Relaxed structures: Pd5Au

In Pd5Au, a fraction x of the Au atoms was replaced by Ag. Every composition used one cell of 24 atoms with 4 of these sites, and the atoms and the lattice relaxed.

Pd5Au (P4/mmm), relaxed in PBEsol:
{"group": "P4/mmm", "cell": {"a": 2.763, "c": 11.755}, "sites": [["Au", "1d", 0.5, 0.5, 0.5], ["Pd", "1a", 0, 0, 0], ["Pd", "2g", 0, 0, 0.3263], ["Pd", "2h", 0.5, 0.5, 0.1628]]}

Pd20AgAu3 (I4/mmm), relaxed in PBEsol:
{"group": "I4/mmm", "cell": {"a": 5.515, "c": 23.56}, "sites": [["Ag", "2b", 0, 0, 0.5], ["Au", "2a", 0, 0, 0], ["Au", "4c", 0, 0.5, 0], ["Pd", "4e", 0, 0, 0.1689], ["Pd", "4e", 0, 0, 0.3317], ["Pd", "8f", 0.25, 0.25, 0.25], ["Pd", "8g", 0, 0.5, 0.1685], ["Pd", "16m", 0.2499, 0.2499, 0.0867]]}

Pd10AgAu (P4/mmm), relaxed in r2SCAN:
{"group": "P4/mmm", "cell": {"a": 3.931, "c": 11.888}, "sites": [["Ag", "1b", 0, 0, 0.5], ["Au", "1d", 0.5, 0.5, 0.5], ["Pd", "2f", 0, 0.5, 0], ["Pd", "2g", 0, 0, 0.1626], ["Pd", "2h", 0.5, 0.5, 0.1631], ["Pd", "4i", 0, 0.5, 0.3267]]}

Pd10AgAu (P4/mmm), relaxed in PBEsol:
{"group": "P4/mmm", "cell": {"a": 3.897, "c": 11.778}, "sites": [["Ag", "1b", 0, 0, 0.5], ["Au", "1d", 0.5, 0.5, 0.5], ["Pd", "2f", 0, 0.5, 0], ["Pd", "2g", 0, 0, 0.163], ["Pd", "2h", 0.5, 0.5, 0.1633], ["Pd", "4i", 0, 0.5, 0.3269]]}

Pd20Ag3Au (I4/mmm), relaxed in PBEsol:
{"group": "I4/mmm", "cell": {"a": 5.499, "c": 23.631}, "sites": [["Ag", "2b", 0, 0, 0.5], ["Ag", "4c", 0, 0.5, 0], ["Au", "2a", 0, 0, 0], ["Pd", "4e", 0, 0, 0.1687], ["Pd", "4e", 0, 0, 0.332], ["Pd", "8f", 0.25, 0.25, 0.25], ["Pd", "8g", 0, 0.5, 0.1684], ["Pd", "16m", 0.2499, 0.2499, 0.0865]]}

Pd5Ag (P4/mmm), relaxed in r2SCAN:
{"group": "P4/mmm", "cell": {"a": 2.768, "c": 11.967}, "sites": [["Ag", "1d", 0.5, 0.5, 0.5], ["Pd", "1a", 0, 0, 0], ["Pd", "2g", 0, 0, 0.3269], ["Pd", "2h", 0.5, 0.5, 0.163]]}
